Relaxed structures: GeSi2C2Sn

In GeSi2C2Sn, one Ge atom in 9 was replaced by Ga or Sb. All runs used one cell of 54 atoms, in which the atoms and the lattice relaxed.

Ga substituting for Ge in GeSi2C2Sn (P3m1), 1 in 9, relaxed in PBE:
{"group": "R3m", "cell": {"a": 10.556, "c": 26.52}, "sites": [["C", "9b", 0.1105, 0.5553, 0.5618], ["C", "9b", 0.1106, 0.5553, 0.2273], ["C", "9b", 0.1109, 0.2218, 0.2272], ["C", "9b", 0.222, 0.111, 0.3197], ["C", "9b", 0.222, 0.4441, 0.6531], ["C", "9b", 0.2221, 0.4442, 0.3187], ["Ga", "3a", 0, 0, 0.7794], ["Ge", "3a", 0, 0, 0.1154], ["Ge", "3a", 0, 0, 0.4492], ["Ge", "18c", 0.0008, 0.3317, 0.7825], ["Si", "9b", 0.1087, 0.2173, 0.8233], ["Si", "9b", 0.1106, 0.5553, 0.1553], ["Si", "9b", 0.1109, 0.2218, 0.1553], ["Si", "9b", 0.222, 0.4439, 0.2486], ["Si", "9b", 0.2221, 0.4443, 0.5827], ["Si", "9b", 0.2221, 0.4443, 0.9158], ["Sn", "3a", 0, 0, 0.016], ["Sn", "3a", 0, 0, 0.3497], ["Sn", "3a", 0, 0, 0.6824], ["Sn", "18c", 0.0009, 0.3338, 0.3494]]}

Sb substituting for Ge in GeSi2C2Sn (P3m1), 1 in 9, relaxed in PBE:
{"group": "R3m", "cell": {"a": 10.595, "c": 26.581}, "sites": [["C", "9b", 0.1102, 0.5551, 0.2278], ["C", "9b", 0.1106, 0.2212, 0.2278], ["C", "9b", 0.1107, 0.5553, 0.5621], ["C", "9b", 0.2206, 0.4413, 0.3184], ["C", "9b", 0.2216, 0.1108, 0.3198], ["C", "9b", 0.2222, 0.4444, 0.6529], ["Ge", "3a", 0, 0, 0.1153], ["Ge", "3a", 0, 0, 0.4496], ["Ge", "18c", 0.0028, 0.3348, 0.1156], ["Sb", "3a", 0, 0, 0.7803], ["Si", "9b", 0.0966, 0.5483, 0.4912], ["Si", "9b", 0.1104, 0.2208, 0.156], ["Si", "9b", 0.1111, 0.5556, 0.1562], ["Si", "9b", 0.2208, 0.1104, 0.2494], ["Si", "9b", 0.2209, 0.4419, 0.248], ["Si", "9b", 0.2221, 0.4442, 0.5825], ["Sn", "3a", 0, 0, 0.0157], ["Sn", "3a", 0, 0, 0.35], ["Sn", "3a", 0, 0, 0.6748], ["Sn", "18c", 0.0001, 0.333, 0.0158]]}
